Relaxed structures: WTe2

The amount of In in a sheet of WTe2 was varied, by putting it in place of one W atom in cells of 36, 21 and 12 atoms. In each cell the atoms and the in-plane lattice relaxed.

In substituting for W in a sheet of WTe2, 8.33% In, spin-polarized, relaxed in PBE (Quantum ESPRESSO):
36
Lattice="10.8658 6.2734 0 -10.8658 6.2734 0 0 0 16.6237" pbc="T T F"
Te -7.139 4.123 6.458
Te -3.559 4.146 6.542
Te 3.559 4.146 6.542
Te 7.139 4.123 6.458
Te 0 4.444 6.515
Te -8.828 7.188 6.515
Te 8.828 7.188 6.515
Te -5.329 7.257 6.458
Te 5.329 7.257 6.458
Te -1.809 7.44 6.458
Te 1.809 7.44 6.458
Te 0 10.528 6.542
In 0 2.091 8.312
W -5.396 5.206 8.312
W 5.396 5.206 8.312
W -1.869 5.451 8.312
W 1.869 5.451 8.312
W -7.022 8.303 8.312
W 7.022 8.303 8.312
W -3.622 8.365 8.312
W 0 8.407 8.312
W 3.622 8.365 8.312
W -1.975 11.34 8.312
W 1.975 11.34 8.312
Te -3.559 4.146 10.082
Te 3.559 4.146 10.082
Te 0 4.444 10.109
Te -8.828 7.188 10.109
Te 8.828 7.188 10.109
Te 0 10.528 10.082
Te -7.139 4.123 10.165
Te 7.139 4.123 10.165
Te -5.329 7.257 10.165
Te 5.329 7.257 10.165
Te -1.809 7.44 10.165
Te 1.809 7.44 10.165

In substituting for W in a sheet of WTe2, 14.3% In, relaxed in PBE (Quantum ESPRESSO):
21
Lattice="7.303 6.3246 0 -9.1287 3.1623 0 0 0 16.6237" pbc="T T F"
Te 1.826 7.379 6.347
Te 3.556 4.13 6.452
Te -3.529 4.176 6.452
Te -1.852 7.505 6.452
Te -2.061 0.902 6.6
Te -7.053 4.089 6.6
Te -0.014 4.496 6.6
W -3.912 2.143 8.312
In 0 2.108 8.312
W 5.349 5.007 8.312
W -5.185 5.292 8.312
W -1.99 5.513 8.312
W 1.986 5.479 8.312
W 0.1 8.19 8.312
Te -2.061 0.902 10.024
Te -7.053 4.089 10.024
Te -0.014 4.496 10.024
Te 3.556 4.13 10.171
Te -3.529 4.176 10.171
Te -1.852 7.505 10.171
Te 1.826 7.379 10.276

In substituting for W in a sheet of WTe2, 25% In, relaxed in PBE (Quantum ESPRESSO):
12
Lattice="7.4432 0 0 -3.7216 6.446 0 0 0 16.6237" pbc="T T F"
Te 1.991 0.999 6.455
Te 5.452 0.999 6.455
Te 0 4.447 6.455
Te 3.722 4.297 6.609
In 0 2.149 8.312
W 3.722 2.086 8.312
W -1.806 5.403 8.312
W 1.806 5.403 8.312
Te 3.722 4.297 10.014
Te 1.991 0.999 10.169
Te 5.452 0.999 10.169
Te 0 4.447 10.169
